Cubic Zr4Co7Si6 from first principles

The starting structure is that of Ti4Co7Ge6 (Im-3m), with Ge replaced by Si and Ti replaced by Zr.

VASP relaxed the cell in PBEsol, with PBE PAW potentials (Si, Co, Zr_sv), a 450 eV cutoff, Gaussian smearing of 0.1 eV. A copy was also relaxed with the machine-learned potential PET-OMat-S and r2SCAN (VASP).

Computing times, on virtual CPUs of a shared server
Method | k-points | One run
PBEsol (VASP) | 6×6×6 | 3.1 min on 2 CPUs
r2SCAN (VASP) | 6×6×6 | 2.5 min on 12 CPUs
PET-OMat-S | n/a | under 1 s on 1 CPU
One run is the wall time to compute the 17-atom cell from scratch, at fixed geometry with those k-points, plus any analysis of its bands, orbitals and charges, which differs between methods.

The density of states is a broadened average over interpolated bands, and can be 20% or more from the value at the Fermi level itself. The orbitals' densities at the program's own Fermi level add up to more than the PBEsol density of states. Two such values in three are over 10% too low, and some by half. The properties listed below are for a state with no moment on Co. A review of the runs doubts the density of states, as the average over energy may be centred away from the program's own Fermi level.

The crystal is cubic (Im-3m). Its primitive cell in POSCAR format:
Zr4Co7Si6
1.0
-3.8283 3.8283 3.8283
3.8283 -3.8283 3.8283
3.8283 3.8283 -3.8283
Si Co Zr
6 7 4
Direct
0.3248 0 0.3248
0.6752 0 0.6752
0.3248 0.3248 0
0.6752 0.6752 0
0 0.3248 0.3248
0 0.6752 0.6752
0 0 0
0.25 0.5 0.75
0.75 0.5 0.25
0.75 0.25 0.5
0.25 0.75 0.5
0.5 0.75 0.25
0.5 0.25 0.75
0.5 0 0
0 0 0.5
0 0.5 0
0.5 0.5 0.5

Property | PBEsol | PET-OMat-S | r2SCAN
Formation energy (eV/atom) | −0.877 | −0.779 | n/a
Bulk modulus (GPa) | 196 | 176 | n/a
Density of states within 0.4 eV of E_F (states/eV per atom) | 0.39 | n/a | 0.34
Shear modulus (GPa) | 125 | 115 | n/a

At 0 K, PET-OMat-S finds no imaginary vibration at the zone centre.